Relaxed structures: C2N2Te3

In C2N2Te3, every N atom was replaced by P, As or Sb. Each began in the structure of C2N2Te3, and the atoms and the lattice relaxed within its symmetry.

C2N2Te3 (Pnma), relaxed in r2SCAN+rVV10:
{"group": "Pnma", "cell": {"a": 10.166, "b": 14.617, "c": 4.758}, "sites": [["C", "8d", 0.211, 0.5988, 0.9878], ["N", "8d", 0.1956, 0.0929, 0.6281], ["Te", "4c", 0.0611, 0.25, 0.9925], ["Te", "8d", 0.0492, 0.6058, 0.7279]]}

C2P2Te3 (Pnma), relaxed in rVV10:
{"group": "Pnma", "cell": {"a": 10.913, "b": 15.14, "c": 4.916}, "sites": [["C", "8d", 0.1281, 0.6119, 0.0148], ["P", "8d", 0.2259, 0.5889, 0.2486], ["Te", "4c", 0.1609, 0.25, 0.9069], ["Te", "8d", 0.0025, 0.1297, 0.2602]]}

C2As2Te3 (Pnma), relaxed in rVV10:
{"group": "Pnma", "cell": {"a": 11.377, "b": 15.261, "c": 4.865}, "sites": [["As", "8d", 0.056, 0.0819, 0.7428], ["C", "8d", 0.1622, 0.1109, 0.5009], ["Te", "4c", 0.047, 0.75, 0.1097], ["Te", "8d", 0.211, 0.6347, 0.7371]]}
